Hexagonal La2O from first principles

La2O was built from Sc2S (P63mc) by replacing S by O, then replacing Sc by La.

Structure relaxed by r2SCAN in our DFT code. Relaxed separately: the hybrid HSE06 (our DFT code), PBEsol (our DFT code) and the machine-learned potential MACE-MPA-0.

Computing times, on virtual CPUs of a shared AMD EPYC server
Method | k-points | One run
r2SCAN (our DFT code) | 13×13×4 | 97 s on 1 CPU
PBEsol (our DFT code) | 13×13×4 | 54 s on 1 CPU
r2SCAN+rVV10 (our DFT code) | 13×13×4 | 64 s on 1 CPU
MS-PBEl (VASP) | 13×13×4 | not given
HSE06 (our DFT code) | 12×12×4 | 2.5 min on 8 CPUs
MACE-MPA-0 | n/a | under 1 s on 1 CPU
One run is the wall time to compute the 6-atom cell from scratch, at fixed geometry with those k-points, plus any analysis of its bands, orbitals and charges, which differs between methods.

Property | r2SCAN | HSE06 | PBEsol | MACE-MPA-0
Formation energy (eV/atom) | −1.865 | −1.753 | −1.764 | −1.831
Volume per atom (Å³) | 26.01 | 25.92 | 24.55 | 24.17
Bulk modulus (GPa) | n/a | 52 | 51 | 50
Shear modulus (GPa) | n/a | 16 | 15 | 14
Debye temperature from elasticity (K) | n/a | 179 | 175 | 170
Highest TO phonon at Γ (cm⁻¹) | 237 | 227 | 263 | 247

It has no band gap in r2SCAN. It has none in HSE06 either.

At 0 K, r2SCAN finds a vibration that is very soft or unstable, though PBEsol finds no imaginary vibration at the zone centre.

{"space_group": "P63mc (No. 186)", "abc_angstrom": [3.792, 3.792, 12.534], "angles": [90, 90, 120], "sites": [["O", "2b", 0.6667, 0.3333, 0.3669], ["La", "2a", 0, 0, 0.4745], ["La", "2b", 0.3333, 0.6667, 0.2583]]}

La has 3 O at 2.57 to 2.58 Å.